Relaxed structures: Sn

A uniaxial stress strained pure Sn along [111]. Positive strain is tensile. The atoms and the rest of the lattice relaxed, so that the only stress is the imposed one.

Sn (Fd-3m), -2% uniaxial strain along [111], relaxed in PBEsol (our DFT code):
{"group": "R-3m", "cell": {"a": 4.649, "c": 11.102}, "sites": [["Sn", "6c", 0, 0, 0.1266]]}

Sn (Fd-3m), -2% uniaxial strain along [111], relaxed in r2SCAN (our DFT code):
{"group": "R-3m", "cell": {"a": 4.666, "c": 11.146}, "sites": [["Sn", "6c", 0, 0, 0.1265]]}

Sn (Fd-3m), -2% uniaxial strain along [111], relaxed in PBE (SIESTA):
{"group": "R-3m", "cell": {"a": 4.747, "c": 11.338}, "sites": [["Sn", "6c", 0, 0, 0.1265]]}

Sn (Fd-3m), -1% uniaxial strain along [111], relaxed in PBEsol (our DFT code):
{"group": "R-3m", "cell": {"a": 4.637, "c": 11.215}, "sites": [["Sn", "6c", 0, 0, 0.1258]]}

Sn (Fd-3m), -1% uniaxial strain along [111], relaxed in r2SCAN (our DFT code):
{"group": "R-3m", "cell": {"a": 4.654, "c": 11.26}, "sites": [["Sn", "6c", 0, 0, 0.1257]]}

Sn (Fd-3m), -1% uniaxial strain along [111], relaxed in PBE (SIESTA):
{"group": "R-3m", "cell": {"a": 4.735, "c": 11.453}, "sites": [["Sn", "6c", 0, 0, 0.1257]]}

Sn (Fd-3m), +1% uniaxial strain along [111], relaxed in PBEsol (our DFT code):
{"group": "R-3m", "cell": {"a": 4.613, "c": 11.442}, "sites": [["Sn", "6c", 0, 0, 0.1242]]}

Sn (Fd-3m), +1% uniaxial strain along [111], relaxed in r2SCAN (our DFT code):
{"group": "R-3m", "cell": {"a": 4.634, "c": 11.487}, "sites": [["Sn", "6c", 0, 0, 0.3756]]}

Sn (Fd-3m), +1% uniaxial strain along [111], relaxed in PBE (SIESTA):
{"group": "R-3m", "cell": {"a": 4.713, "c": 11.685}, "sites": [["Sn", "6c", 0, 0, 0.1243]]}

Sn (Fd-3m), +2% uniaxial strain along [111], relaxed in PBEsol (our DFT code):
{"group": "R-3m", "cell": {"a": 4.602, "c": 11.555}, "sites": [["Sn", "6c", 0, 0, 0.3765]]}

Sn (Fd-3m), +2% uniaxial strain along [111], relaxed in r2SCAN (our DFT code):
{"group": "R-3m", "cell": {"a": 4.625, "c": 11.601}, "sites": [["Sn", "6c", 0, 0, 0.3762]]}

Sn (Fd-3m), +2% uniaxial strain along [111], relaxed in PBE (SIESTA):
{"group": "R-3m", "cell": {"a": 4.703, "c": 11.8}, "sites": [["Sn", "6c", 0, 0, 0.1237]]}

Sn (Fd-3m), +2% uniaxial strain along [111], other dimensions held, relaxed in PBEsol (our DFT code):
{"group": "R-3m", "cell": {"a": 4.625, "c": 11.555}, "sites": [["Sn", "6c", 0, 0, 0.3762]]}

Sn (Fd-3m), +2% uniaxial strain along [111], other dimensions held, relaxed in r2SCAN (our DFT code):
{"group": "R-3m", "cell": {"a": 4.643, "c": 11.601}, "sites": [["Sn", "6c", 0, 0, 0.124]]}

Sn (Fd-3m), +2% uniaxial strain along [111], other dimensions held, relaxed in PBE (SIESTA):
{"group": "R-3m", "cell": {"a": 4.723, "c": 11.8}, "sites": [["Sn", "6c", 0, 0, 0.1239]]}
